Relaxed structures: InGaSe2

A uniaxial stress strained InGaSe2 along [1-100]. Positive strain is tensile. Indices refer to the conventional cell of the ordered crystal (R3m). The atoms and the rest of the lattice relaxed, so that the only stress is the imposed one.

InGaSe2 (R3m), relaxed in rev-vdW-DF2 (VASP):
{"group": "R3m", "cell": {"a": 3.917, "c": 24.594}, "sites": [["Ga", "3a", 0, 0, 0.888], ["In", "3a", 0, 0, 0.995], ["Se", "3a", 0, 0, 0.1754], ["Se", "3a", 0, 0, 0.3839]]}

InGaSe2 (R3m), relaxed in r2SCAN+rVV10 (VASP):
{"group": "R3m", "cell": {"a": 3.882, "c": 24.698}, "sites": [["Ga", "3a", 0, 0, 0.1115], ["In", "3a", 0, 0, 0.0056], ["Se", "3a", 0, 0, 0.6177], ["Se", "3a", 0, 0, 0.8229]]}

InGaSe2 (R3m), +1.5% uniaxial strain along [1-100], relaxed in r2SCAN+D3(BJ) (VASP):
{"group": "Cm", "cell": {"a": 6.821, "b": 3.865, "c": 8.502, "beta": 105.26}, "sites": [["Ga", "2a", 0.3896, 0.5, 0.6651], ["In", "2a", 0.4954, 0.5, 0.9838], ["Se", "2a", 0.1779, 0, 0.5318], ["Se", "2a", 0.3794, 0, 0.1462]]}

InGaSe2 (R3m), +1.5% uniaxial strain along [1-100], relaxed in rev-vdW-DF2 (VASP):
{"group": "Cm", "cell": {"a": 6.886, "b": 3.903, "c": 8.468, "beta": 105.43}, "sites": [["Ga", "2a", 0.3893, 0.5, 0.6632], ["In", "2a", 0.4957, 0.5, 0.9859], ["Se", "2a", 0.1765, 0, 0.5262], ["Se", "2a", 0.3808, 0, 0.1516]]}

InGaSe2 (R3m), +1.5% uniaxial strain along [1-100], relaxed in LDA (CP2K):
{"group": "Cm", "cell": {"a": 6.764, "b": 3.834, "c": 8.305, "beta": 105.46}, "sites": [["Ga", "2a", 0.3892, 0.5, 0.663], ["In", "2a", 0.4959, 0.5, 0.9859], ["Se", "2a", 0.1759, 0, 0.525], ["Se", "2a", 0.3813, 0, 0.153]]}

InGaSe2 (R3m), +3% uniaxial strain along [1-100], relaxed in r2SCAN+D3(BJ) (VASP):
{"group": "Cm", "cell": {"a": 6.922, "b": 3.853, "c": 8.475, "beta": 105.36}, "sites": [["Ga", "2a", 0.3903, 0.5, 0.6646], ["In", "2a", 0.4964, 0.5, 0.9845], ["Se", "2a", 0.1784, 0, 0.532], ["Se", "2a", 0.3771, 0, 0.1458]]}

InGaSe2 (R3m), +3% uniaxial strain along [1-100], relaxed in rev-vdW-DF2 (VASP):
{"group": "Cm", "cell": {"a": 6.988, "b": 3.892, "c": 8.426, "beta": 105.53}, "sites": [["Ga", "2a", 0.3901, 0.5, 0.6622], ["In", "2a", 0.4966, 0.5, 0.9869], ["Se", "2a", 0.1771, 0, 0.5259], ["Se", "2a", 0.3784, 0, 0.1518]]}

InGaSe2 (R3m), +3% uniaxial strain along [1-100], relaxed in LDA (CP2K):
{"group": "Cm", "cell": {"a": 6.864, "b": 3.823, "c": 8.258, "beta": 105.55}, "sites": [["Ga", "2a", 0.3901, 0.5, 0.6619], ["In", "2a", 0.4967, 0.5, 0.987], ["Se", "2a", 0.1766, 0, 0.5246], ["Se", "2a", 0.3788, 0, 0.1533]]}

InGaSe2 (R3m), +4.5% uniaxial strain along [1-100], relaxed in r2SCAN+D3(BJ) (VASP):
{"group": "Cm", "cell": {"a": 7.022, "b": 3.841, "c": 8.446, "beta": 105.49}, "sites": [["Ga", "2a", 0.3905, 0.5, 0.6641], ["In", "2a", 0.4977, 0.5, 0.9853], ["Se", "2a", 0.1787, 0, 0.5321], ["Se", "2a", 0.3754, 0, 0.1454]]}

InGaSe2 (R3m), +4.5% uniaxial strain along [1-100], relaxed in rev-vdW-DF2 (VASP):
{"group": "Cm", "cell": {"a": 7.089, "b": 3.882, "c": 8.386, "beta": 105.66}, "sites": [["Ga", "2a", 0.3906, 0.5, 0.6613], ["In", "2a", 0.4977, 0.5, 0.988], ["Se", "2a", 0.1776, 0, 0.5257], ["Se", "2a", 0.3765, 0, 0.1519]]}

InGaSe2 (R3m), +4.5% uniaxial strain along [1-100], relaxed in PBEsol+D3(BJ) (GPAW):
{"group": "Cm", "cell": {"a": 6.927, "b": 3.789, "c": 8.073, "beta": 105.84}, "sites": [["Ga", "2a", 0.3905, 0.5, 0.6582], ["In", "2a", 0.4987, 0.5, 0.9908], ["Se", "2a", 0.1742, 0, 0.5165], ["Se", "2a", 0.3789, 0, 0.1614]]}

InGaSe2 (R3m), +4.5% uniaxial strain along [1-100], relaxed in r2SCAN+rVV10 (VASP):
{"group": "Cm", "cell": {"a": 7.028, "b": 3.841, "c": 8.445, "beta": 105.44}, "sites": [["Ga", "2a", 0.3913, 0.5, 0.6639], ["In", "2a", 0.4971, 0.5, 0.9854], ["Se", "2a", 0.1792, 0, 0.5315], ["Se", "2a", 0.3747, 0, 0.1462]]}

InGaSe2 (R3m), +4.5% uniaxial strain along [1-100], relaxed in LDA (CP2K):
{"group": "Cm", "cell": {"a": 6.964, "b": 3.813, "c": 8.215, "beta": 105.67}, "sites": [["Ga", "2a", 0.3907, 0.5, 0.661], ["In", "2a", 0.4977, 0.5, 0.9881], ["Se", "2a", 0.1771, 0, 0.5243], ["Se", "2a", 0.3768, 0, 0.1535]]}

InGaSe2 (R3m), +4.5% uniaxial strain along [1-100], other dimensions held, relaxed in r2SCAN+D3(BJ) (VASP):
{"group": "Cm", "cell": {"a": 7.022, "b": 3.88, "c": 8.561, "beta": 105.87}, "sites": [["Ga", "2a", 0.3898, 0.5, 0.6657], ["In", "2a", 0.4974, 0.5, 0.9841], ["Se", "2a", 0.1777, 0, 0.5357], ["Se", "2a", 0.3775, 0, 0.1415]]}

InGaSe2 (R3m), +4.5% uniaxial strain along [1-100], other dimensions held, relaxed in rev-vdW-DF2 (VASP):
{"group": "Cm", "cell": {"a": 7.089, "b": 3.917, "c": 8.531, "beta": 106.08}, "sites": [["Ga", "2a", 0.1108, 0, 0.3365], ["In", "2a", 0.002, 0, 0.0137], ["Se", "2a", 0.1208, 0.5, 0.8529], ["Se", "2a", 0.3241, 0.5, 0.47]]}

InGaSe2 (R3m), +4.5% uniaxial strain along [1-100], other dimensions held, relaxed in LDA (CP2K):
{"group": "Cm", "cell": {"a": 6.964, "b": 3.848, "c": 8.371, "beta": 106.1}, "sites": [["Ga", "2a", 0.1106, 0, 0.3365], ["In", "2a", 0.0021, 0, 0.0139], ["Se", "2a", 0.1205, 0.5, 0.8519], ["Se", "2a", 0.3245, 0.5, 0.4708]]}
